Relaxed structures: Fe3Pt2Pd3Ni4

The amount of Cu in Fe3Pt2Pd3Ni4 was varied, by putting it in place of one Ni atom (next to 4 Fe, 2 Ni, 3 Pd and 3 Pt) in cells of 24 and 12 atoms. In each cell the atoms and the lattice relaxed.

Cu substituting for Ni (next to 4 Fe, 2 Ni, 3 Pd and 3 Pt) in Fe3Pt2Pd3Ni4 (P2/m), 12.5% Cu, spin-polarized, relaxed in PBEsol:
24
Lattice="5.2551 -3.6799 -0.0518 5.2551 3.6799 -0.0518 -2.7054 0 7.9199" pbc="T T T"
Pd 5.261 0.003 -0.05
Pd 0.006 -0.003 0.002
Pt 3.848 -1.84 1.281
Cu 6.54 -1.84 1.28
Pt 3.86 1.84 1.271
Ni 6.537 1.84 1.285
Ni 7.788 0.009 2.508
Fe -0.012 -0.017 2.638
Ni 2.533 -0.009 2.56
Fe 5.243 0.017 2.586
Pd 3.899 -1.84 3.907
Pd 6.52 -1.84 3.883
Pd 3.891 1.84 3.905
Pd 6.527 1.84 3.884
Fe 2.538 -0.001 5.25
Fe 7.793 0.001 5.198
Ni 0.019 -0.002 5.312
Ni 5.274 0.002 5.26
Ni 1.272 -1.84 6.538
Pt 3.959 -1.84 6.529
Ni 1.269 1.84 6.532
Pt 3.951 1.84 6.538
Fe 5.197 0.011 7.823
Fe -0.058 -0.011 7.875

Cu substituting for Ni (next to 4 Fe, 2 Ni, 3 Pd and 3 Pt) in Fe3Pt2Pd3Ni4 (P2/m), 25% Cu, spin-polarized, relaxed in PBEsol:
12
Lattice="0 3.688 0 5.2624 0 -0.0679 -2.529 0 -7.8621" pbc="T T T"
Pd -2.51 0 -7.856
Pt 1.328 1.844 -6.6
Cu -1.244 1.844 -6.531
Ni -0.001 0 -5.305
Fe 2.685 0 -5.27
Pd 1.347 1.844 -3.97
Pd 3.98 1.844 -3.997
Fe -0.006 0 -2.616
Ni 2.735 0 -2.622
Ni 3.992 1.844 -1.395
Pt 1.419 1.844 -1.343
Fe 2.675 0 -0.076
